Tetragonal TaNbIn from first principles

TaNbIn was derived from TaNbSn (I4mm) by replacing Sn by In.

The DFT code relaxed the cell in r2SCAN, with the DFT code's soft PAW datasets, plane waves to 500 eV, Gaussian smearing of 0.1 eV. A copy was also relaxed with PBEsol.

Computing times, on virtual CPUs of a shared Intel Xeon server
Method | k-points | One run
r2SCAN | 12×12×12 | 92 s on 1 CPU
PBEsol | 12×12×12 | 55 s on 1 CPU
r2SCAN+SOC | 12×12×12 | 3.8 min on 1 CPU
HSE06 | 10×10×10 | 77 s on 4 CPUs
HSE12s | 10×10×10 | 1.9 min on 4 CPUs
One run is the wall time to compute the 3-atom cell from scratch, at fixed geometry with those k-points, plus any analysis of its bands, orbitals and charges, which differs between methods.

The plasma energy is the unscreened one, from the bands' slopes on the Fermi surface, which was sampled on a fine grid of its own, and not on the k-mesh. It is not the plasmon's energy, which is shifted by transitions between bands. Among metals that have been measured, Drude fits to optical data mostly come within 10% of such values for simple and noble metals. They are up to about 40% lower for transition metals and their compounds, and lower still for strongly correlated ones. The mean over directions is a root mean square, and can be far from the value in any one direction: here the values in the basal plane and along c differ by a factor of up to 2.0. Spin-orbit coupling can matter with Ta: in tests on metals with 5d elements, it lowered the plasma energy by 5% typically and 17% at most. The resistivity is only the part that phonons cause in a perfect, ordered crystal, by the Boltzmann equation with harmonic phonons and no thermal expansion. In tests, half of 74 compounds measured 1.1 to 2 times r2SCAN's value, or 1.2 to 2.1 times PBEsol's, in part from their defects. A quarter measured more, carbides often several times as much, and a few about a third less than was computed. Spin-orbit coupling is left out, and can matter with Ta: in tests with Ta, W, Re, Ir and Pt, leaving it out put the resistivity 4 to 36% low. The mean over directions is the inverse of the mean conductivity, and is near a polycrystal's value.

The crystal is tetragonal (I4mm). Its primitive cell in extended XYZ format, in Å:
3
Lattice="0 -3.4934 0 -3.4934 0 0 1.7467 -1.7467 -4.7309" pbc="T T T"
Nb -1.747 -1.747 -1.376
In 0 -3.493 -3.081
Ta 0 -3.493 -0.058

At 0 K, r2SCAN finds no imaginary vibration in a supercell of 192 atoms.

Property | r2SCAN | PBEsol
Formation energy (eV/atom) | 0.008 | 0.047
Volume per atom (Å³) | 19.24 | 18.80
Resistivity from phonons at 300 K (mean over directions), in μΩ cm | 26.2 | 27.6
Drude plasma energy (mean over directions), in eV | 4.27 | 4.07

It has no band gap in r2SCAN, and the states at the Fermi level are mainly Nb d and Ta d. It has none in HSE06 or HSE12s either.